Crystal record: In2Ga5AsP6 (Imm2)

This crystal was modelled from In2Ga5AsSb6 (Imm2; itself made from GaSb by substitution) by replacing Sb by P.

We optimised the atoms and lattice with plane-wave r2SCAN in VASP, keeping the symmetry. For comparison we relaxed it with PBEsol (VASP) and the machine-learned potential MACE-MPA-0.

Computing times, on virtual CPUs of a shared Intel Xeon server
Method | k-points | One run
r2SCAN (VASP) | 6×6×6 | 5.7 min on 12 CPUs
PBEsol (VASP) | 6×6×6 | 3.1 min on 8 CPUs
MACE-MPA-0 | n/a | under 1 s on 1 CPU
One run is the wall time to compute the 14-atom cell from scratch, at fixed geometry with those k-points, plus any analysis of its bands, orbitals and charges, which differs between methods.

The formation energy's elemental references include orthorhombic P.

data_In2Ga5AsP6
_symmetry_space_group_name_H-M 'Imm2'
_symmetry_Int_Tables_number 44
_cell_length_a 3.959
_cell_length_b 3.959
_cell_length_c 39.425
_cell_angle_alpha 90
_cell_angle_beta 90
_cell_angle_gamma 90
loop_
_atom_site_label
_atom_site_fract_x
_atom_site_fract_y
_atom_site_fract_z
Ga1 0 0 0.0022
Ga2 0 0 0.4297
Ga3 0 0 0.2833
Ga4 0 0 0.7158
Ga5 0 0 0.5697
As1 0 0.5 0.4659
In1 0 0 0.8565
In2 0 0 0.1428
P1 0.5 0 0.3962
P2 0 0.5 0.3168
P3 0.5 0 0.2496
P4 0 0.5 0.1825
P5 0.5 0 0.1031
P6 0 0.5 0.0359

Property | r2SCAN | PBEsol | MACE-MPA-0
Band gap (eV) | 1.49 | 1.02 | n/a
Formation energy (eV/atom) | −0.446 | −0.314 | −0.346
Volume per atom (Å³) | 22.07 | 21.89 | 22.90
Bulk modulus (GPa) | n/a | n/a | 75
Harmonic-mean electron mass (m_e) | 0.113 | 0.084 | n/a
Harmonic-mean hole mass (m_e) | 0.21 | 0.17 | n/a

In r2SCAN the gap is direct; the valence edge is mainly P p and As p; the conduction edge is mainly Ga s and P s.

At 0 K, MACE-MPA-0 finds no imaginary vibration in a supercell of 56 atoms.